Crystal record: MoTa3O8 (Cm)

This crystal was derived from MoV3O8 (Cm; itself made from VO2 by substitution) by replacing V by Ta.

Structure relaxed by PBE in a DFT program. Relaxed separately: the machine-learned potential SevenNet-0 and r2SCAN.

Computing times, on virtual CPUs of a shared Intel Xeon (Granite Rapids) server
Method | k-points | One run
PBE | 9×9×5 | 1.8 min on 8 CPUs
r2SCAN | 9×9×5 | 82 s on 8 CPUs
HSE06 | 5×5×3 | 4.2 min on 6 CPUs
SevenNet-0 | n/a | under 1 s on 1 CPU
One run is the wall time to compute the 12-atom cell from scratch, at fixed geometry with those k-points, plus any analysis of its bands, orbitals and charges, which differs between methods.

A machine-learned potential finds that this structure, once disturbed, distorts and gains at least 15 meV per atom. The density of states is a broadened average over interpolated bands, and can be 20% or more from the value at the Fermi level itself. Bulk MoTa3O8 was computed with parallel spins. At its relaxed geometry under PBE, the lower of two antiparallel starts ends about 20 meV per magnetic atom higher, and no other order was tried.

Property | Method and value
Formation energy (eV/atom) | PBE gives −2.363
Spin moment per atom (μB) | PBE gives 0.18, r2SCAN gives 0.18
Volume per atom (Å³) | PBE gives 13.37, SevenNet-0 gives 14.14, r2SCAN gives 13.18
Density of states within 0.4 eV of E_F (states/eV per atom) | PBE gives 0.24, r2SCAN gives 0.16

It has no band gap in PBE, and the states at the Fermi level are mainly Ta d and Mo d.

At 0 K, SevenNet-0 finds a vibration that is very soft or unstable.

Monoclinic, Cm (No. 8), with a = 12.154 Å, b = 4.102 Å, c = 6.704 Å, β = 106.3°
O 2a (0.6511, 0, 0.011), 2a (0.3484, 0, 0.000), 2a (0.7687, 0, 0.641), 2a (0.2249, 0, 0.338), 2a (0.5666, 0, 0.376), 2a (0.4389, 0, 0.623), 2a (0.8908, 0, 0.304), 2a (0.1092, 0, 0.713)
Ta 2a (0.7178, 0, 0.298), 2a (0.6075, 0, 0.707), 2a (0.3939, 0, 0.289)
Mo 2a (0.2823, 0, 0.699)